Relaxed structures: AlPO4

Hydrostatic pressure was applied to AlPO4. The atoms and the lattice relaxed at each pressure.

AlPO4 (P3121), at 5 GPa, relaxed in PBEsol (GPAW):
{"group": "P3_121", "cell": {"a": 4.734, "c": 10.75}, "sites": [["Al", "3a", 0, 0.4495, "2/3"], ["O", "6c", 0.0832, 0.6757, 0.2791], ["O", "6c", 0.109, 0.7133, 0.7952], ["P", "3b", 0, 0.4444, "1/6"]]}

AlPO4 (P3121), at 10 GPa, relaxed in PBEsol (GPAW):
{"group": "P3_121", "cell": {"a": 4.572, "c": 10.616}, "sites": [["Al", "3a", 0, 0.4414, "2/3"], ["O", "6c", 0.0632, 0.6598, 0.2819], ["O", "6c", 0.0809, 0.7015, 0.7992], ["P", "3b", 0, 0.4305, "1/6"]]}

AlPO4 (P3121), at 15 GPa, relaxed in PBEsol (GPAW):
{"group": "P3_121", "cell": {"a": 4.45, "c": 10.517}, "sites": [["Al", "3a", 0, 0.4356, "2/3"], ["O", "6c", 0.0482, 0.6481, 0.2833], ["O", "6c", 0.0583, 0.694, 0.8012], ["P", "3b", 0, 0.4192, "1/6"]]}
